Crystal record: Mn3WV8 (P-4m2)

Mn3WV8 was derived from WCr2 (Fd-3m) by replacing Cr by V, then replacing 75% of the W by Mn in an ordered pattern.

The geometry is from r2SCAN (our DFT code, 500 eV cutoff) under symmetry constraints. Values from PBEsol (our DFT code) and the machine-learned potential SevenNet-0 follow a separate relaxation.

Computing times, on virtual CPUs of a shared AMD EPYC server
Method | k-points | One run
r2SCAN (our DFT code) | 7×7×5 | 2.7 min on 1 CPU
PBEsol (our DFT code) | 7×7×5 | 2 min on 1 CPU
SCAN (VASP) | 7×7×5 | not given
SevenNet-0 | n/a | under 1 s on 1 CPU
PBEsol+DMFT (w2dynamics) | 8×8×6 | not given
One run is the wall time to compute the 12-atom cell from scratch, at fixed geometry with those k-points, plus any analysis of its bands, orbitals and charges, which differs between methods. DMFT's k-points and times are for primitive cells, which can have fewer atoms, and one run covers its bands and all the iterations of its loop.

r2SCAN tends to overstate a metal's moments. The formation energy's elemental references include antiferromagnetic fcc Mn. The density of states is a broadened average over interpolated bands, and can be 20% or more from the value at the Fermi level itself. Bulk Mn3WV8 was computed with parallel spins. At its relaxed geometry under PBEsol, the lower of two antiparallel starts ends within 15 meV per magnetic atom, so the true order is left open. That test may not hold for r2SCAN, which finds much larger moments.

data_Mn3WV8
_symmetry_space_group_name_H-M 'P-4m2'
_symmetry_Int_Tables_number 115
_cell_length_a 4.891
_cell_length_b 4.891
_cell_length_c 6.948
_cell_angle_alpha 90
_cell_angle_beta 90
_cell_angle_gamma 90
loop_
_atom_site_label
_atom_site_fract_x
_atom_site_fract_y
_atom_site_fract_z
V1 0.2506 0 0.1243
V2 0.5 0.2486 0.373
Mn1 0 0.5 0.2531
Mn2 0 0 0.5
W1 0.5 0.5 0

At 0 K, r2SCAN finds no imaginary vibration at the zone centre. In r2SCAN it is unstable against its elements.

Property | Method and value
Formation energy (eV/atom) | PBEsol gives 0.165, SevenNet-0 gives 0.090
Spin moment per atom (μB) | PBEsol gives 0.41
Volume per atom (Å³) | PBEsol gives 13.03, SevenNet-0 gives 13.29
Bulk modulus (GPa) | PBEsol gives 187, SevenNet-0 gives 152
Density of states within 0.4 eV of E_F (states/eV per atom) | PBEsol gives 0.93
Shear modulus (GPa) | PBEsol gives 73, SevenNet-0 gives 49

OFR2 in the program VASP has no result, as it failed a test of convergence. Dynamical mean-field theory (PBEsol+DMFT in w2dynamics; U = 6 eV and J = 0.76 eV on Mn d; U = 4.9 eV and J = 0.64 eV on V d) describes the paramagnet at 600 K. Such results depend on U and J. The paramagnet is a bad metal, in which d electrons of Mn scatter too strongly to form quasiparticles, so it has no mass enhancement. It has unscreened d moments of up to 2.8 μB.